Relaxed structures: PdTe

In PdTe, one Te atom in 24 was replaced by Cl, As or Br. All runs used one cell of 48 atoms, in which the atoms and the lattice relaxed.

Cl substituting for Te in PdTe (P63/mmc), 1 in 24, relaxed in r2SCAN:
{"group": "R32", "cell": {"a": 14.444, "c": 17.239}, "sites": [["Cl", "3a", 0, 0, 0], ["Pd", "18f", 0.0001, 0.3326, 0.75], ["Pd", "18f", 0.0003, 0.8329, 0.5832], ["Pd", "18f", 0.0007, 0.8302, 0.9151], ["Pd", "18f", 0.001, 0.8326, 0.7494], ["Te", "6c", 0, 0, 0.3327], ["Te", "9d", 0, 0.5001, 0], ["Te", "9e", 0, 0.1666, 0.5], ["Te", "9e", 0, 0.6659, 0.5], ["Te", "18f", 0.0001, 0.166, 0.8334], ["Te", "18f", 0.0033, 0.502, 0.6681]]}

Cl substituting for Te in PdTe (P63/mmc), 1 in 24, relaxed in PBEsol:
{"group": "R32", "cell": {"a": 14.359, "c": 16.864}, "sites": [["Cl", "3a", 0, 0, 0], ["Pd", "18f", 0.0003, 0.3322, 0.2499], ["Pd", "18f", 0.0006, 0.8331, 0.5833], ["Pd", "18f", 0.0008, 0.8315, 0.9158], ["Pd", "18f", 0.0015, 0.833, 0.7496], ["Te", "6c", 0, 0, 0.3327], ["Te", "9d", 0, 0.5005, 0], ["Te", "9e", 0, 0.1665, 0.5], ["Te", "9e", 0, 0.6657, 0.5], ["Te", "18f", 0.0003, 0.166, 0.1662], ["Te", "18f", 0.0029, 0.5014, 0.668]]}

As substituting for Te in PdTe (P63/mmc), 1 in 24, relaxed in r2SCAN:
{"group": "R32", "cell": {"a": 14.44, "c": 17.185}, "sites": [["As", "3b", 0, 0, 0.5], ["Pd", "18f", 0.0002, 0.8332, 0.2502], ["Pd", "18f", 0.0006, 0.8418, 0.5815], ["Pd", "18f", 0.0007, 0.3351, 0.2501], ["Pd", "18f", 0.0012, 0.8321, 0.0834], ["Te", "6c", 0, 0, 0.166], ["Te", "9d", 0, 0.1673, 0], ["Te", "9d", 0, 0.6657, 0], ["Te", "9e", 0, 0.5002, 0.5], ["Te", "18f", 0.0002, 0.1652, 0.3341], ["Te", "18f", 0.0028, 0.5013, 0.1658]]}

As substituting for Te in PdTe (P63/mmc), 1 in 24, relaxed in PBEsol:
{"group": "R32", "cell": {"a": 14.355, "c": 16.827}, "sites": [["As", "3b", 0, 0, 0.5], ["Pd", "18f", 0.0003, 0.8334, 0.2501], ["Pd", "18f", 0.0004, 0.8404, 0.5819], ["Pd", "18f", 0.0005, 0.3345, 0.2501], ["Pd", "18f", 0.0011, 0.8323, 0.0833], ["Te", "6c", 0, 0, 0.166], ["Te", "9d", 0, 0.1671, 0], ["Te", "9d", 0, 0.6653, 0], ["Te", "9e", 0, 0.5002, 0.5], ["Te", "18f", 0.0001, 0.1654, 0.334], ["Te", "18f", 0.0027, 0.5014, 0.1661]]}

Br substituting for Te in PdTe (P63/mmc), 1 in 24, relaxed in r2SCAN:
{"group": "R32", "cell": {"a": 14.468, "c": 17.246}, "sites": [["Br", "3a", 0, 0, 0], ["Pd", "18f", 0.0001, 0.3325, 0.7499], ["Pd", "18f", 0.0001, 0.8335, 0.4168], ["Pd", "18f", 0.0008, 0.8326, 0.7494], ["Pd", "18f", 0.001, 0.8288, 0.9148], ["Te", "6c", 0, 0, 0.3326], ["Te", "9d", 0, 0.5, 0], ["Te", "9e", 0, 0.1664, 0.5], ["Te", "9e", 0, 0.6666, 0.5], ["Te", "18f", 0.0001, 0.1668, 0.8327], ["Te", "18f", 0.0021, 0.5015, 0.6683]]}

Br substituting for Te in PdTe (P63/mmc), 1 in 24, relaxed in PBEsol:
{"group": "R32", "cell": {"a": 14.382, "c": 16.867}, "sites": [["Br", "3b", 0, 0, 0.5], ["Pd", "18f", 0.0002, 0.8335, 0.0833], ["Pd", "18f", 0.0002, 0.3322, 0.75], ["Pd", "18f", 0.001, 0.8303, 0.4156], ["Pd", "18f", 0.0012, 0.833, 0.2497], ["Te", "6c", 0, 0, 0.1674], ["Te", "9d", 0, 0.1663, 0], ["Te", "9d", 0, 0.6664, 0], ["Te", "9e", 0, 0.5003, 0.5], ["Te", "18f", 0.0003, 0.1667, 0.6667], ["Te", "18f", 0.0017, 0.5009, 0.1681]]}
